Relaxed structures: CuNi3Sn2

The outermost plane of Sn on both faces of a (001) film of CuNi3Sn2 was replaced by Al, Si or In. The film has 12 atoms in its cell. They relaxed, at the in-plane lattice that an earlier step gave it.

A (001) film of CuNi3Sn2, about 13 Å thick ({001} on the underlying tetragonal axes), relaxed in PBE (VASP):
12
Lattice="3.6085 0 0 0 3.8788 0 0 0 23.5314" pbc="T T F"
Sn 0 0 6.508
Ni 1.804 1.939 6.845
Ni 1.804 0 8.584
Cu 0 1.939 8.552
Ni 1.804 1.939 10.235
Sn 0 0 10.664
Sn 1.804 1.939 12.868
Ni 0 0 13.296
Ni 0 1.939 14.948
Cu 1.804 0 14.98
Ni 0 0 16.686
Sn 1.804 1.939 17.023

A (001) film of CuNi3Sn2, about 13 Å thick ({001} on the underlying tetragonal axes), relaxed in LDA (CP2K):
12
Lattice="3.6085 0 0 0 3.8788 0 0 0 23.5314" pbc="T T F"
Sn 0 0 6.817
Ni 1.804 1.939 7.188
Cu 0 1.939 8.736
Ni 1.804 0 8.764
Ni 1.804 1.939 10.267
Sn 0 0 10.72
Sn 1.804 1.939 12.811
Ni 0 0 13.264
Cu 1.804 0 14.795
Ni 0 1.939 14.767
Ni 0 0 16.343
Sn 1.804 1.939 16.714

A (001) film of CuNi3Sn2, about 13 Å thick ({001} on the underlying tetragonal axes), with Al for the outermost Sn, relaxed in PBE (VASP):
12
Lattice="3.6085 0 0 0 3.8788 0 0 0 23.5156" pbc="T T F"
Al 0 0 6.864
Ni 1.804 1.939 6.888
Ni 1.804 0 8.539
Cu 0 1.939 8.536
Ni 1.804 1.939 10.209
Sn 0 0 10.667
Sn 1.804 1.939 12.849
Ni 0 0 13.307
Cu 1.804 0 14.98
Ni 0 1.939 14.977
Ni 0 0 16.628
Al 1.804 1.939 16.652

A (001) film of CuNi3Sn2, about 13 Å thick ({001} on the underlying tetragonal axes), with Al for the outermost Sn, relaxed in LDA (CP2K):
12
Lattice="3.6085 0 0 0 3.8788 0 0 0 23.5156" pbc="T T F"
Al 0 0 7.13
Ni 1.804 1.939 7.21
Ni 1.804 0 8.704
Cu 0 1.939 8.715
Ni 1.804 1.939 10.258
Sn 0 0 10.709
Sn 1.804 1.939 12.807
Ni 0 0 13.257
Cu 1.804 0 14.8
Ni 0 1.939 14.811
Ni 0 0 16.306
Al 1.804 1.939 16.385

A (001) film of CuNi3Sn2, about 13 Å thick ({001} on the underlying tetragonal axes), with Si for the outermost Sn, relaxed in PBE (VASP):
12
Lattice="3.6085 0 0 0 3.8788 0 0 0 23.5156" pbc="T T F"
Ni 1.804 1.939 6.851
Si 0 0 7.005
Ni 1.804 0 8.489
Cu 0 1.939 8.517
Ni 1.804 1.939 10.176
Sn 0 0 10.695
Sn 1.804 1.939 12.82
Ni 0 0 13.339
Cu 1.804 0 14.999
Ni 0 1.939 15.026
Si 1.804 1.939 16.511
Ni 0 0 16.665

A (001) film of CuNi3Sn2, about 13 Å thick ({001} on the underlying tetragonal axes), with Si for the outermost Sn, relaxed in LDA (CP2K):
12
Lattice="3.6085 0 0 0 3.8788 0 0 0 23.5156" pbc="T T F"
Ni 1.804 1.939 7.184
Si 0 0 7.272
Ni 1.804 0 8.674
Cu 0 1.939 8.707
Ni 1.804 1.939 10.232
Sn 0 0 10.736
Sn 1.804 1.939 12.78
Ni 0 0 13.283
Cu 1.804 0 14.809
Ni 0 1.939 14.842
Si 1.804 1.939 16.244
Ni 0 0 16.331

A (001) film of CuNi3Sn2, about 13 Å thick ({001} on the underlying tetragonal axes), with In for the outermost Sn, relaxed in PBE (VASP):
12
Lattice="3.6085 0 0 0 3.8788 0 0 0 23.5156" pbc="T T F"
In 0 0 6.496
Ni 1.804 1.939 6.883
Ni 1.804 0 8.596
Cu 0 1.939 8.551
Ni 1.804 1.939 10.225
Sn 0 0 10.657
Sn 1.804 1.939 12.859
Ni 0 0 13.291
Ni 0 1.939 14.919
Cu 1.804 0 14.965
Ni 0 0 16.633
In 1.804 1.939 17.02

A (001) film of CuNi3Sn2, about 13 Å thick ({001} on the underlying tetragonal axes), with In for the outermost Sn, relaxed in LDA (CP2K):
12
Lattice="3.6085 0 0 0 3.8788 0 0 0 23.5156" pbc="T T F"
In 0 0 6.813
Ni 1.804 1.939 7.19
Cu 0 1.939 8.73
Ni 1.804 0 8.764
Ni 1.804 1.939 10.269
Sn 0 0 10.703
Sn 1.804 1.939 12.813
Ni 0 0 13.246
Cu 1.804 0 14.786
Ni 0 1.939 14.752
Ni 0 0 16.326
In 1.804 1.939 16.703
